Crystal record: LaMgAg (I4/mmm)

LaMgAg was built from BaMgAg (I4/mmm) by replacing Ba by La.

Method
Structure relaxed by r2SCAN in our DFT code. Relaxed separately: PBEsol (our DFT code).

Computing times, on virtual CPUs of a shared AMD EPYC server
Method | k-points | One run
r2SCAN (our DFT code) | 7×7×7 | 52 s on 1 CPU
PBEsol (our DFT code) | 7×7×7 | 27 s on 1 CPU
rSCAN (VASP) | 7×7×7 | not given
HSE06 (our DFT code) | 6×6×6 | 58 s on 4 CPUs
HSEsol (our DFT code) | 6×6×6 | 60 s on 4 CPUs
One run is the wall time to compute the 6-atom cell from scratch, at fixed geometry with those k-points, plus any analysis of its bands, orbitals and charges, which differs between methods.

The plasma energy is the unscreened one, from the bands' slopes on the Fermi surface, which was sampled on a fine grid of its own, and not on the k-mesh. It is not the plasmon's energy, which is shifted by transitions between bands. Among metals that have been measured, Drude fits to optical data mostly come within 10% of such values for simple and noble metals. They are up to about 40% lower for transition metals and their compounds, and lower still for strongly correlated ones. The mean over directions is a root mean square. The resistivity is only the part that phonons cause in a perfect, ordered crystal, by the Boltzmann equation with harmonic phonons and no thermal expansion. In tests, half of 74 compounds measured 1.1 to 2 times r2SCAN's value, or 1.2 to 2.1 times PBEsol's, in part from their defects. A quarter measured more, carbides often several times as much, and a few about a third less than was computed. With a mean free path under about 3 nm a real metal's resistivity begins to saturate. That is left out, and may be why PBEsol puts titanium's and vanadium's about 25% high. Vanadium's is 60% high in r2SCAN, which makes its coupling too strong. The mean over directions is the inverse of the mean conductivity, and is near a polycrystal's value.

Structure
The crystal is tetragonal (I4/mmm). Its primitive cell in extended XYZ format, in Å:
6
Lattice="0 -4.5994 0 -4.5994 0 0 2.2997 -2.2997 -7.4604" pbc="T T T"
Mg 0 -2.3 0
Mg -2.3 0 0
Ag -2.3 -2.3 -1.637
Ag 0 -4.599 -5.823
La -2.3 -2.3 -4.758
La 0 -4.599 -2.702

Stability
At 0 K, r2SCAN finds no imaginary vibration in a supercell of 162 atoms.

Properties
Formation energy (eV/atom): r2SCAN gives −0.197, PBEsol gives −0.185
Volume per atom (Å³): r2SCAN gives 26.30, PBEsol gives 25.23
Resistivity from phonons at 300 K (mean over directions), in μΩ cm: r2SCAN gives 76.2, PBEsol gives 69.6
Drude plasma energy (mean over directions), in eV: r2SCAN gives 3.29, PBEsol gives 3.51

It has no band gap in r2SCAN. It has none in HSE06 or HSEsol either.